Relaxed structures: ScSb3Se4Te2

A uniaxial stress strained ScSb3Se4Te2 along [0001]. Positive strain is tensile. Indices refer to the conventional cell of the ordered crystal (R3m). The atoms and the rest of the lattice relaxed, so that the only stress is the imposed one.

ScSb3Se4Te2 (R3m), -2% uniaxial strain along [0001], relaxed in PBE+D3(BJ) (VASP):
{"group": "R3m", "cell": {"a": 4.067, "c": 56.188}, "sites": [["Sb", "3a", 0, 0, 0.1966], ["Sb", "3a", 0, 0, 0.2998], ["Sb", "3a", 0, 0, 0.7986], ["Sc", "3a", 0, 0, 0.6963], ["Se", "3a", 0, 0, 0.0016], ["Se", "3a", 0, 0, 0.3858], ["Se", "3a", 0, 0, 0.4989], ["Se", "3a", 0, 0, 0.8911], ["Te", "3a", 0, 0, 0.1004], ["Te", "3a", 0, 0, 0.6019]]}

ScSb3Se4Te2 (R3m), -1% uniaxial strain along [0001], relaxed in PBE+D3(BJ) (VASP):
{"group": "Cm", "cell": {"a": 7.027, "b": 4.057, "c": 19.065, "beta": 97.06}, "sites": [["Sb", "2a", 0.1965, 0, 0.5896], ["Sb", "2a", 0.2986, 0.5, 0.396], ["Sb", "2a", 0.3, 0, 0.8999], ["Sc", "2a", 0.1963, 0.5, 0.0887], ["Se", "2a", 0.0015, 0, 0.0044], ["Se", "2a", 0.3856, 0, 0.1567], ["Se", "2a", 0.3908, 0.5, 0.6724], ["Se", "2a", 0.4987, 0, 0.4964], ["Te", "2a", 0.1006, 0, 0.302], ["Te", "2a", 0.1023, 0.5, 0.8066]]}

ScSb3Se4Te2 (R3m), +1% uniaxial strain along [0001], relaxed in PBE+D3(BJ) (VASP):
{"group": "Cm", "cell": {"a": 6.995, "b": 4.038, "c": 19.443, "beta": 96.89}, "sites": [["Sb", "2a", 0.1996, 0.5, 0.099], ["Sb", "2a", 0.2013, 0, 0.6034], ["Sb", "2a", 0.3039, 0.5, 0.4113], ["Sc", "2a", 0.3038, 0, 0.9119], ["Se", "2a", 0.0015, 0.5, 0.504], ["Se", "2a", 0.1099, 0, 0.3295], ["Se", "2a", 0.1147, 0.5, 0.8446], ["Se", "2a", 0.4985, 0.5, 0.9958], ["Te", "2a", 0.397, 0, 0.1913], ["Te", "2a", 0.399, 0.5, 0.6965]]}

ScSb3Se4Te2 (R3m), +2% uniaxial strain along [0001], relaxed in PBE+D3(BJ) (VASP):
{"group": "Cm", "cell": {"a": 6.983, "b": 4.031, "c": 19.632, "beta": 96.8}, "sites": [["Sb", "2a", 0.1994, 0.5, 0.0983], ["Sb", "2a", 0.2011, 0, 0.603], ["Sb", "2a", 0.3039, 0.5, 0.4118], ["Sc", "2a", 0.3041, 0, 0.9122], ["Se", "2a", 0.0014, 0.5, 0.5043], ["Se", "2a", 0.1102, 0, 0.3306], ["Se", "2a", 0.1151, 0.5, 0.8454], ["Se", "2a", 0.4986, 0.5, 0.996], ["Te", "2a", 0.3966, 0, 0.19], ["Te", "2a", 0.3986, 0.5, 0.6956]]}

ScSb3Se4Te2 (R3m), +2% uniaxial strain along [0001], other dimensions held, relaxed in PBE+D3(BJ) (VASP):
{"group": "Cm", "cell": {"a": 7.011, "b": 4.047, "c": 19.633, "beta": 96.84}, "sites": [["Sb", "2a", 0.196, 0, 0.5881], ["Sb", "2a", 0.299, 0.5, 0.3974], ["Sb", "2a", 0.3007, 0, 0.9018], ["Sc", "2a", 0.1959, 0.5, 0.0876], ["Se", "2a", 0.0013, 0, 0.0038], ["Se", "2a", 0.3847, 0, 0.1539], ["Se", "2a", 0.3897, 0.5, 0.6689], ["Se", "2a", 0.4985, 0, 0.4957], ["Te", "2a", 0.1015, 0, 0.3051], ["Te", "2a", 0.1035, 0.5, 0.8104]]}
